Relaxed structures from a DFT study of Te on Sb's site in GaSb (F-43m)

They can include metastable forms and reference structures, such as a clean host or a free molecule. Learned potentials proposed many of the starting structures, and made any amorphous part.

A periodic cell (Ga27Sb26Te, charge +1), relaxed in r2SCAN+rVV10:
54
Lattice="9.157 0 -9.157 0 9.157 -9.157 9.157 9.157 0" pbc="T T T"
Te 10.682 10.669 -16.788
Sb 13.751 13.748 -16.76
Sb 16.784 16.779 -16.769
Sb 10.669 7.623 -13.728
Sb 7.627 10.672 -13.73
Sb 13.753 10.715 -13.72
Sb 10.715 13.749 -13.723
Sb 16.79 13.749 -13.734
Sb 13.742 16.797 -13.732
Ga 6.107 6.112 -12.21
Ga 9.163 9.165 -12.2
Ga 12.21 12.211 -12.186
Sb 10.658 4.59 -10.697
Sb 7.626 7.642 -10.689
Sb 13.733 7.633 -10.679
Sb 4.58 10.669 -10.689
Sb 10.685 10.683 -10.676
Sb 16.776 10.709 -10.696
Sb 7.633 13.73 -10.683
Sb 13.74 13.749 -10.681
Sb 10.702 16.778 -10.689
Ga 9.156 6.128 -9.162
Ga 6.114 9.165 -9.154
Ga 12.209 9.158 -9.157
Ga 9.156 12.207 -9.159
Ga 15.243 12.207 -9.154
Ga 12.202 15.247 -9.148
Sb 7.621 4.59 -7.66
Sb 4.585 7.624 -7.649
Sb 10.684 7.636 -7.634
Sb 7.64 10.681 -7.633
Sb 13.728 10.683 -7.631
Sb 10.685 13.72 -7.631
Ga 3.055 3.051 -6.103
Ga 6.106 6.104 -6.097
Ga 12.213 6.13 -6.106
Ga 9.16 9.156 -6.109
Ga 15.252 9.166 -6.111
Ga 6.13 12.209 -6.107
Ga 9.169 15.248 -6.113
Ga 9.103 3.125 -6.048
Ga 3.116 9.109 -6.041
Sb 4.579 4.575 -4.581
Sb 7.637 7.63 -4.585
Sb 10.683 10.682 -4.589
Ga 6.103 3.059 -3.052
Ga 3.067 6.104 -3.052
Ga 9.147 6.103 -3.054
Ga 6.108 9.138 -3.053
Ga 12.204 9.162 -3.066
Ga 9.161 12.207 -3.074
Ga 3.104 3.121 -0.051
Ga 9.101 9.107 -0.059
Ga 6.107 6.105 -0.013

A periodic cell (Ga27Sb26Te, charge -1), relaxed in r2SCAN+rVV10:
54
Lattice="9.157 0 -9.157 0 9.157 -9.157 9.157 9.157 0" pbc="T T T"
Ga 15.312 15.3 -18.277
Ga 9.394 9.345 -18.078
Sb 13.76 13.718 -16.834
Sb 16.835 16.876 -16.778
Te 10.974 11.055 -16.503
Ga 12.179 15.167 -15.291
Ga 18.278 15.263 -15.274
Ga 15.207 18.255 -15.257
Sb 13.7 16.702 -13.766
Sb 10.655 7.63 -13.742
Sb 7.532 10.645 -13.699
Sb 13.789 10.66 -13.685
Sb 10.631 13.708 -13.722
Sb 16.786 13.713 -13.748
Ga 12.211 18.253 -12.255
Ga 12.214 6.154 -12.219
Ga 9.129 9.152 -12.216
Ga 12.197 12.188 -12.224
Ga 18.308 12.205 -12.207
Ga 15.256 15.228 -12.218
Ga 9.195 15.292 -12.166
Ga 15.338 9.182 -12.134
Sb 4.62 10.642 -10.778
Sb 10.684 4.617 -10.722
Sb 7.629 7.599 -10.694
Sb 13.765 7.639 -10.667
Sb 10.67 10.664 -10.686
Sb 13.721 13.712 -10.692
Sb 7.638 13.758 -10.676
Sb 16.887 10.692 -10.576
Sb 10.69 16.866 -10.633
Ga 9.157 6.101 -9.155
Ga 6.11 9.148 -9.188
Ga 12.209 9.148 -9.156
Ga 9.154 12.209 -9.162
Ga 15.255 12.207 -9.162
Ga 12.2 15.259 -9.194
Sb 4.582 7.627 -7.666
Sb 7.584 4.622 -7.633
Sb 10.691 7.615 -7.623
Sb 7.633 10.664 -7.643
Sb 13.728 10.681 -7.623
Sb 10.676 13.752 -7.638
Ga 6.091 6.153 -6.097
Ga 3.112 9.102 -6.056
Ga 9.159 9.147 -6.101
Ga 6.096 12.19 -6.117
Ga 12.199 12.22 -6.11
Ga 8.967 3.074 -6.032
Sb 4.567 4.606 -4.587
Sb 10.69 10.679 -4.577
Sb 7.648 7.636 -4.548
Ga 6.097 3.09 -3.058
Ga 3.141 3.079 -0.183

A periodic cell (Ga27Sb26Te, atomic moments summing to 0.6 μB), relaxed in r2SCAN+rVV10:
54
Lattice="9.157 0 -9.157 0 9.157 -9.157 9.157 9.157 0" pbc="T T T"
Te 10.701 10.696 -16.77
Sb 13.758 13.756 -16.765
Sb 16.796 16.789 -16.756
Sb 10.68 7.631 -13.716
Sb 7.631 10.684 -13.711
Sb 13.754 10.714 -13.719
Sb 16.8 13.748 -13.728
Sb 10.705 13.756 -13.717
Sb 13.746 16.8 -13.725
Ga 6.106 6.109 -12.208
Ga 3.062 9.167 -12.207
Ga 9.157 9.16 -12.197
Ga 12.209 12.215 -12.189
Sb 10.683 4.603 -10.68
Sb 7.635 7.632 -10.68
Sb 13.744 7.642 -10.672
Sb 4.603 10.683 -10.682
Sb 10.687 10.684 -10.673
Sb 16.795 10.718 -10.676
Sb 7.635 13.74 -10.679
Sb 13.742 13.748 -10.674
Sb 10.713 16.787 -10.677
Ga 9.161 6.125 -9.152
Ga 6.119 9.16 -9.157
Ga 9.157 12.212 -9.158
Ga 6.099 3.065 -9.143
Ga 3.055 6.097 -9.141
Ga 12.215 9.164 -9.15
Sb 7.632 4.602 -7.632
Sb 4.599 7.63 -7.638
Sb 10.692 7.641 -7.622
Sb 7.644 10.683 -7.627
Sb 13.742 10.689 -7.621
Sb 10.691 13.725 -7.623
Ga 6.106 0.011 -6.094
Ga 3.062 3.055 -6.095
Ga 0.019 6.098 -6.1
Ga 6.107 6.112 -6.091
Ga 12.217 6.123 -6.098
Ga 3.104 9.112 -6.057
Ga 9.166 9.164 -6.098
Ga 6.129 12.215 -6.105
Ga 9.101 3.101 -6.047
Sb 4.586 4.586 -4.571
Sb 7.642 7.642 -4.572
Sb 10.693 10.69 -4.57
Ga 0.015 3.066 -3.055
Ga 6.104 3.059 -3.052
Ga 3.068 6.113 -3.048
Ga 9.155 6.113 -3.044
Ga 6.116 9.16 -3.043
Ga 3.112 3.102 -0.053
Ga 6.117 6.116 -0.001
Ga 9.12 9.115 -0.038

A periodic cell (Ga64Sb63Te, charge +1), relaxed in r2SCAN+rVV10:
128
Lattice="-12.2093 0 12.2093 0 12.2093 12.2093 -12.2093 12.2093 0" pbc="T T T"
Ga -6.104 6.107 0.001
Ga -6.108 3.059 3.057
Ga -0.056 3.118 3.112
Ga -9.153 6.105 3.057
Ga -3.056 6.11 3.059
Ga -6.104 9.157 3.06
Ga -9.097 12.159 3.112
Sb -4.578 4.583 4.58
Sb -7.628 7.632 4.581
Sb -10.701 10.679 4.585
Sb -13.743 13.721 4.585
Ga -6.104 0.003 6.105
Ga -9.153 3.059 6.102
Ga -3.056 3.063 6.107
Ga -12.209 6.107 6.105
Ga -6.103 6.109 6.108
Ga -0.004 6.11 6.108
Ga -15.26 9.16 6.103
Ga -9.149 9.157 6.106
Ga -3.055 9.156 6.106
Ga -12.206 12.216 6.118
Ga -6.103 12.207 6.107
Ga -9.161 15.261 6.125
Sb -7.629 4.582 7.632
Sb -10.683 7.634 7.629
Sb -4.578 7.632 7.631
Sb -13.735 10.685 7.63
Sb -7.627 10.683 7.628
Sb -16.787 13.736 7.631
Sb -10.685 13.736 7.644
Sb -13.737 16.793 7.629
Ga -6.103 3.061 9.154
Ga -15.263 6.106 9.156
Ga -9.151 6.11 9.153
Ga -3.054 6.108 9.156
Ga -18.315 9.159 9.159
Ga -12.207 9.162 9.156
Ga -6.103 9.156 9.155
Ga -0.007 9.158 9.156
Ga -15.261 12.212 9.158
Ga -9.151 12.207 9.16
Ga -3.054 12.206 9.156
Ga -12.214 15.269 9.161
Ga -6.104 15.261 9.158
Ga -9.159 18.316 9.158
Sb -10.703 4.589 10.677
Sb -13.739 7.638 10.679
Sb -7.628 7.629 10.681
Sb -16.788 10.686 10.683
Sb -10.682 10.685 10.682
Sb -4.576 10.681 10.679
Sb -19.835 13.72 10.675
Sb -13.736 13.736 10.683
Sb -7.629 13.737 10.683
Sb -16.79 16.792 10.682
Sb -10.682 16.79 10.683
Sb -13.738 19.844 10.68
Ga -9.098 3.115 12.156
Ga -12.209 6.128 12.21
Ga -6.101 6.11 12.206
Ga -15.264 9.162 12.212
Ga -9.152 9.162 12.204
Ga -3.053 9.158 12.203
Ga -18.301 12.216 12.213
Ga -12.21 12.211 12.209
Ga -6.106 12.207 12.204
Ga -0.057 12.157 12.153
Ga -15.258 15.269 12.205
Ga -9.157 15.263 12.21
Ga -3.07 15.261 12.214
Ga -12.214 18.314 12.205
Ga -9.162 21.352 12.214
Sb -13.742 4.591 13.715
Sb -16.789 7.634 13.736
Sb -10.684 7.646 13.734
Sb -19.834 10.678 13.717
Sb -13.736 10.685 13.735
Sb -7.629 10.685 13.734
Te -22.895 13.737 13.736
Sb -16.774 13.736 13.734
Sb -10.683 13.737 13.735
Sb -4.59 13.737 13.736
Sb -13.735 16.791 13.736
Sb -7.63 16.791 13.734
Sb -16.785 19.844 13.736
Sb -10.684 19.83 13.735
Sb -19.831 16.8 13.759
Sb -13.742 22.888 13.755
Ga -9.159 6.129 15.26
Ga -12.215 9.163 15.267
Ga -6.104 9.161 15.259
Ga -15.259 12.207 15.268
Ga -9.157 12.211 15.262
Ga -3.068 12.216 15.258
Ga -18.295 15.26 15.258
Ga -12.209 15.263 15.262
Ga -15.26 18.316 15.26
Ga -12.205 21.353 15.257
Sb -13.737 7.629 16.791
Sb -16.791 10.683 16.791
Sb -10.684 10.685 16.789
Sb -13.736 13.737 16.789
Sb -7.629 13.736 16.789
Sb -19.831 13.762 16.797
Sb -22.869 16.8 16.796
Sb -16.786 16.79 16.788
Sb -10.684 16.791 16.788
Sb -19.837 19.846 16.791
Sb -13.735 19.841 16.787
Sb -16.788 22.894 16.787
Ga -9.16 9.161 18.314
Ga -12.215 12.207 18.314
Ga -15.262 15.261 18.314
Ga -18.313 18.315 18.315
Sb -13.739 10.681 19.843
Sb -16.787 13.737 19.841
Sb -10.683 13.737 19.828
Sb -19.839 16.79 19.842
Sb -13.736 16.789 19.838
Sb -22.892 19.844 19.842
Sb -16.787 19.844 19.84
Sb -19.839 22.893 19.839
Ga -9.161 12.214 21.35
Ga -12.206 15.261 21.35
Sb -13.743 13.76 22.886
Sb -16.789 16.789 22.892
Sb -19.841 19.84 22.893
Sb -22.872 22.888 22.886

A periodic cell (Ga27Sb26Te, charge +1), relaxed in HSE06:
54
Lattice="9.157 0 -9.157 0 9.157 -9.157 9.157 9.157 0" pbc="T T T"
Te 10.682 10.669 -16.788
Sb 13.751 13.748 -16.76
Sb 16.784 16.779 -16.769
Sb 10.669 7.623 -13.728
Sb 7.627 10.672 -13.73
Sb 13.753 10.715 -13.72
Sb 10.715 13.749 -13.723
Sb 16.79 13.749 -13.734
Sb 13.742 16.797 -13.732
Ga 6.107 6.112 -12.21
Ga 9.163 9.165 -12.2
Ga 12.21 12.211 -12.186
Sb 10.658 4.59 -10.697
Sb 7.626 7.642 -10.689
Sb 13.733 7.633 -10.679
Sb 4.58 10.669 -10.689
Sb 10.685 10.683 -10.676
Sb 16.776 10.709 -10.696
Sb 7.633 13.73 -10.683
Sb 13.74 13.749 -10.681
Sb 10.702 16.778 -10.689
Ga 9.156 6.128 -9.162
Ga 6.114 9.165 -9.154
Ga 12.209 9.158 -9.157
Ga 9.156 12.207 -9.159
Ga 15.243 12.207 -9.154
Ga 12.202 15.247 -9.148
Sb 7.621 4.59 -7.66
Sb 4.585 7.624 -7.649
Sb 10.684 7.636 -7.634
Sb 7.64 10.681 -7.633
Sb 13.728 10.683 -7.631
Sb 10.685 13.72 -7.631
Ga 3.055 3.051 -6.103
Ga 6.106 6.104 -6.097
Ga 12.213 6.13 -6.106
Ga 9.16 9.156 -6.109
Ga 15.252 9.166 -6.111
Ga 6.13 12.209 -6.107
Ga 9.169 15.248 -6.113
Ga 9.103 3.125 -6.048
Ga 3.116 9.109 -6.041
Sb 4.579 4.575 -4.581
Sb 7.637 7.63 -4.585
Sb 10.683 10.682 -4.589
Ga 6.103 3.059 -3.052
Ga 3.067 6.104 -3.052
Ga 9.147 6.103 -3.054
Ga 6.108 9.138 -3.053
Ga 12.204 9.162 -3.066
Ga 9.161 12.207 -3.074
Ga 3.104 3.121 -0.051
Ga 9.101 9.107 -0.059
Ga 6.107 6.105 -0.013

A periodic cell (Ga27Sb26Te, net moment 1 μB), relaxed in HSE06:
54
Lattice="9.157 0 -9.157 0 9.157 -9.157 9.157 9.157 0" pbc="T T T"
Te 10.706 10.709 -16.767
Sb 13.749 13.752 -16.778
Sb 16.793 16.794 -16.761
Ga 12.219 15.271 -15.253
Ga 6.111 9.168 -15.244
Sb 10.681 7.635 -13.719
Sb 7.625 10.689 -13.705
Sb 13.747 10.707 -13.726
Sb 16.797 13.746 -13.726
Sb 10.693 13.751 -13.725
Sb 13.743 16.799 -13.727
Ga 6.111 6.113 -12.204
Ga 3.069 9.166 -12.202
Ga 9.158 9.162 -12.199
Ga 6.105 12.208 -12.207
Ga 12.209 12.217 -12.196
Ga 9.157 15.267 -12.2
Sb 10.69 4.604 -10.679
Sb 7.64 7.637 -10.677
Sb 13.742 7.641 -10.674
Sb 4.609 10.687 -10.688
Sb 10.688 10.688 -10.677
Sb 16.796 10.716 -10.674
Sb 7.632 13.74 -10.683
Sb 13.744 13.746 -10.676
Sb 10.707 16.793 -10.678
Ga 6.118 9.161 -9.158
Ga 9.158 12.213 -9.157
Ga 6.117 15.268 -9.157
Ga 6.105 3.066 -9.138
Ga 3.059 6.1 -9.144
Ga 9.164 6.12 -9.149
Ga 12.216 9.165 -9.148
Sb 7.633 4.604 -7.625
Sb 4.597 7.635 -7.637
Sb 10.693 7.641 -7.622
Sb 7.64 10.687 -7.627
Sb 13.744 10.689 -7.619
Sb 10.69 13.733 -7.624
Ga 3.064 3.057 -6.092
Ga 0.015 6.1 -6.098
Ga 6.105 6.111 -6.093
Ga 3.098 9.109 -6.063
Ga 9.167 9.164 -6.098
Ga 6.122 12.217 -6.106
Ga 9.089 3.085 -6.042
Sb 4.588 4.587 -4.568
Sb 7.639 7.64 -4.574
Sb 10.695 10.689 -4.569
Ga 0.019 3.066 -3.05
Ga 3.065 6.111 -3.05
Ga 6.115 9.159 -3.043
Ga 3.119 3.085 -0.065
Ga 9.131 9.123 -0.025

A periodic cell (Ga27Sb26Te, charge -1), relaxed in HSE06:
54
Lattice="9.157 0 -9.157 0 9.157 -9.157 9.157 9.157 0" pbc="T T T"
Ga 15.302 15.291 -18.272
Ga 9.4 9.346 -18.071
Sb 13.748 13.711 -16.835
Sb 16.826 16.869 -16.78
Te 10.993 11.086 -16.485
Ga 12.178 15.166 -15.29
Ga 18.279 15.264 -15.272
Ga 15.211 18.254 -15.255
Sb 13.699 16.707 -13.767
Sb 10.662 7.632 -13.748
Sb 7.523 10.647 -13.696
Sb 13.787 10.66 -13.689
Sb 10.629 13.702 -13.732
Sb 16.784 13.712 -13.75
Ga 12.213 18.252 -12.252
Ga 12.216 6.156 -12.217
Ga 9.131 9.151 -12.22
Ga 12.196 12.186 -12.228
Ga 18.309 12.206 -12.203
Ga 15.255 15.228 -12.217
Ga 9.199 15.284 -12.174
Ga 15.336 9.182 -12.136
Sb 4.624 10.644 -10.786
Sb 10.692 4.617 -10.726
Sb 7.629 7.603 -10.692
Sb 13.764 7.642 -10.665
Sb 10.671 10.666 -10.688
Sb 13.719 13.711 -10.694
Sb 7.639 13.762 -10.675
Sb 16.882 10.693 -10.582
Sb 10.688 16.861 -10.643
Ga 9.157 6.091 -9.155
Ga 6.105 9.148 -9.185
Ga 12.21 9.149 -9.153
Ga 9.155 12.207 -9.161
Ga 15.259 12.207 -9.161
Ga 12.201 15.26 -9.194
Sb 4.575 7.627 -7.659
Sb 7.579 4.621 -7.625
Sb 10.687 7.616 -7.627
Sb 7.631 10.666 -7.642
Sb 13.731 10.683 -7.623
Sb 10.676 13.753 -7.638
Ga 3.046 3.062 -6.106
Ga 6.093 6.154 -6.095
Ga 3.111 9.112 -6.059
Ga 9.162 9.147 -6.101
Ga 6.093 12.188 -6.117
Ga 8.963 3.061 -6.03
Sb 4.569 4.61 -4.585
Sb 10.689 10.681 -4.577
Sb 7.648 7.639 -4.549
Ga 6.101 3.09 -3.055
Ga 3.143 3.065 -0.187

A periodic cell (Ga27Sb26Te, charge +1), relaxed in DD-RSH-CAM:
54
Lattice="9.157 0 -9.157 0 9.157 -9.157 9.157 9.157 0" pbc="T T T"
Te 10.682 10.669 -16.788
Sb 13.751 13.748 -16.76
Sb 16.784 16.779 -16.769
Sb 10.669 7.623 -13.728
Sb 7.627 10.672 -13.73
Sb 13.753 10.715 -13.72
Sb 10.715 13.749 -13.723
Sb 16.79 13.749 -13.734
Sb 13.742 16.797 -13.732
Ga 6.107 6.112 -12.21
Ga 9.163 9.165 -12.2
Ga 12.21 12.211 -12.186
Sb 10.658 4.59 -10.697
Sb 7.626 7.642 -10.689
Sb 13.733 7.633 -10.679
Sb 4.58 10.669 -10.689
Sb 10.685 10.683 -10.676
Sb 16.776 10.709 -10.696
Sb 7.633 13.73 -10.683
Sb 13.74 13.749 -10.681
Sb 10.702 16.778 -10.689
Ga 9.156 6.128 -9.162
Ga 6.114 9.165 -9.154
Ga 12.209 9.158 -9.157
Ga 9.156 12.207 -9.159
Ga 15.243 12.207 -9.154
Ga 12.202 15.247 -9.148
Sb 7.621 4.59 -7.66
Sb 4.585 7.624 -7.649
Sb 10.684 7.636 -7.634
Sb 7.64 10.681 -7.633
Sb 13.728 10.683 -7.631
Sb 10.685 13.72 -7.631
Ga 3.055 3.051 -6.103
Ga 6.106 6.104 -6.097
Ga 12.213 6.13 -6.106
Ga 9.16 9.156 -6.109
Ga 15.252 9.166 -6.111
Ga 6.13 12.209 -6.107
Ga 9.169 15.248 -6.113
Ga 9.103 3.125 -6.048
Ga 3.116 9.109 -6.041
Sb 4.579 4.575 -4.581
Sb 7.637 7.63 -4.585
Sb 10.683 10.682 -4.589
Ga 6.103 3.059 -3.052
Ga 3.067 6.104 -3.052
Ga 9.147 6.103 -3.054
Ga 6.108 9.138 -3.053
Ga 12.204 9.162 -3.066
Ga 9.161 12.207 -3.074
Ga 3.104 3.121 -0.051
Ga 9.101 9.107 -0.059
Ga 6.107 6.105 -0.013

A periodic cell (Ga27Sb26Te, net moment 1 μB), relaxed in DD-RSH-CAM:
54
Lattice="9.157 0 -9.157 0 9.157 -9.157 9.157 9.157 0" pbc="T T T"
Te 10.705 10.708 -16.768
Sb 13.75 13.751 -16.776
Sb 16.794 16.795 -16.76
Ga 12.219 15.271 -15.253
Ga 6.11 9.167 -15.245
Sb 10.68 7.635 -13.721
Sb 7.626 10.689 -13.708
Sb 13.748 10.709 -13.726
Sb 16.797 13.746 -13.727
Sb 10.695 13.751 -13.725
Sb 13.743 16.8 -13.727
Ga 6.11 6.112 -12.205
Ga 3.067 9.165 -12.203
Ga 9.159 9.162 -12.199
Ga 15.272 9.16 -12.2
Ga 6.106 12.207 -12.206
Ga 12.209 12.217 -12.195
Ga 9.158 15.267 -12.201
Sb 10.688 4.602 -10.678
Sb 7.639 7.636 -10.678
Sb 13.742 7.642 -10.674
Sb 4.606 10.686 -10.687
Sb 10.688 10.688 -10.676
Sb 16.796 10.717 -10.674
Sb 7.632 13.742 -10.683
Sb 13.744 13.746 -10.676
Sb 10.708 16.794 -10.677
Ga 6.119 9.161 -9.156
Ga 9.157 12.213 -9.158
Ga 6.117 15.268 -9.156
Ga 6.104 3.066 -9.139
Ga 3.058 6.098 -9.144
Ga 9.165 6.121 -9.148
Ga 12.216 9.165 -9.148
Sb 7.633 4.602 -7.626
Sb 4.595 7.635 -7.637
Sb 10.694 7.642 -7.621
Sb 7.641 10.686 -7.627
Sb 13.743 10.689 -7.619
Sb 10.69 13.731 -7.625
Ga 3.064 3.056 -6.092
Ga 0.015 6.099 -6.099
Ga 6.106 6.112 -6.093
Ga 3.098 9.113 -6.063
Ga 9.167 9.164 -6.097
Ga 6.123 12.216 -6.106
Ga 9.094 3.083 -6.044
Sb 4.588 4.587 -4.569
Sb 7.64 7.641 -4.573
Sb 10.695 10.689 -4.569
Ga 0.019 3.066 -3.051
Ga 3.066 6.112 -3.049
Ga 3.117 3.084 -0.061
Ga 9.131 9.124 -0.026

A periodic cell (Ga27Sb26Te, charge -1), relaxed in DD-RSH-CAM:
54
Lattice="9.157 0 -9.157 0 9.157 -9.157 9.157 9.157 0" pbc="T T T"
Ga 15.31 15.285 -18.274
Ga 9.592 9.413 -17.883
Sb 16.823 16.895 -16.853
Sb 13.775 13.713 -16.835
Te 11.217 11.328 -16.261
Ga 12.148 15.129 -15.316
Ga 18.227 15.282 -15.311
Sb 10.628 7.646 -13.785
Sb 16.79 13.703 -13.751
Sb 13.672 16.67 -13.795
Sb 7.5 10.606 -13.742
Sb 10.625 13.704 -13.698
Sb 13.843 10.634 -13.63
Ga 12.206 6.182 -12.237
Ga 9.118 9.155 -12.221
Ga 12.206 12.168 -12.226
Ga 18.275 12.162 -12.193
Ga 15.24 15.213 -12.234
Ga 9.193 15.28 -12.159
Ga 15.397 9.182 -12.074
Sb 10.674 4.604 -10.75
Sb 4.58 10.606 -10.813
Sb 7.613 7.588 -10.705
Sb 13.768 7.636 -10.665
Sb 10.662 10.662 -10.688
Sb 7.624 13.745 -10.686
Sb 13.72 13.698 -10.689
Sb 10.621 16.885 -10.647
Sb 16.967 10.617 -10.5
Ga 9.151 6.078 -9.164
Ga 12.206 9.143 -9.159
Ga 6.102 9.154 -9.195
Ga 9.151 12.212 -9.162
Ga 15.271 12.159 -9.198
Ga 12.165 15.276 -9.246
Sb 4.536 7.642 -7.691
Sb 10.663 13.777 -7.651
Sb 7.559 4.605 -7.647
Sb 10.676 7.605 -7.637
Sb 7.629 10.663 -7.648
Sb 13.715 10.689 -7.631
Ga 6.077 6.181 -6.108
Ga 15.178 9.048 -6.149
Ga 9.156 9.143 -6.104
Ga 6.093 12.173 -6.104
Ga 12.188 12.24 -6.123
Ga 8.961 3.087 -6.015
Ga 3.141 9.137 -6.024
Sb 4.558 4.623 -4.599
Sb 10.683 10.689 -4.592
Sb 7.649 7.634 -4.545
Ga 6.084 3.085 -3.077
Ga 12.166 9.049 -3.129
Ga 3.156 3.092 -0.193
